CaMgP (I4/mmm)

The starting structure is a calculated one from the Alexandria database (agm002375916).

We optimised the atoms and lattice with plane-wave r2SCAN in our DFT code, keeping the symmetry. We then ran TASK (VASP) on the result. For comparison we relaxed it with PBEsol (VASP) and the machine-learned potential MACE-MPA-0.

Computing times, on virtual CPUs of a shared AMD EPYC server
Method | k-points | One run
r2SCAN (our DFT code) | 7×7×7 | 34 s on 1 CPU
r2SCAN (VASP) | 7×7×7 | not given
PBEsol (VASP) | 7×7×7 | not given
r2SCAN+D4 (our DFT code) | 7×7×7 | 20 s on 1 CPU
TASK (VASP) | 7×7×7 | not given
HSE06 (VASP) | 4×4×4 | not given
MACE-MPA-0 | n/a | under 1 s on 1 CPU
One run is the wall time to compute the 6-atom cell from scratch, at fixed geometry with those k-points, plus any analysis of its bands, orbitals and charges, which differs between methods. Semilocal runs correct the energies, forces and stresses of HSE06 (VASP) for a coarse k-mesh, and a single run's time leaves them out.

The formation energy's elemental references include orthorhombic P. TASK is a meta-GGA for band gaps, whose exchange depends strongly on the kinetic energy density, with LDA correlation.

The crystal is tetragonal (I4/mmm). Its primitive cell in extended XYZ format, in Å:
6
Lattice="-4.1281 0 0 0 4.1281 0 2.0641 -2.0641 -7.4719" pbc="T T T"
Mg 0 2.064 0
Mg -2.064 0 0
P -2.064 2.064 -1.921
P 0 0 -5.551
Ca -2.064 2.064 -4.9
Ca 0 0 -2.572

At 0 K, PBEsol finds no imaginary vibration at the zone centre.

Property | Method and value
Band gap (eV) | r2SCAN gives 0.00, PBEsol gives 0.00, TASK gives 0.35
Formation energy (eV/atom) | r2SCAN gives −0.989, PBEsol gives −0.883, MACE-MPA-0 gives −0.813
Volume per atom (Å³) | r2SCAN gives 21.22, PBEsol gives 20.75, MACE-MPA-0 gives 21.30
Bulk modulus (GPa) | PBEsol gives 59, MACE-MPA-0 gives 52
Harmonic-mean electron mass (m_e) | TASK gives 0.709
Harmonic-mean hole mass (m_e) | TASK gives 0.38
Shear modulus (GPa) | PBEsol gives 47, MACE-MPA-0 gives 40
Debye temperature from elasticity (K) | PBEsol gives 511, MACE-MPA-0 gives 477
Highest TO phonon at Γ (cm⁻¹) | PBEsol gives 308, MACE-MPA-0 gives 252

It has no band gap in r2SCAN.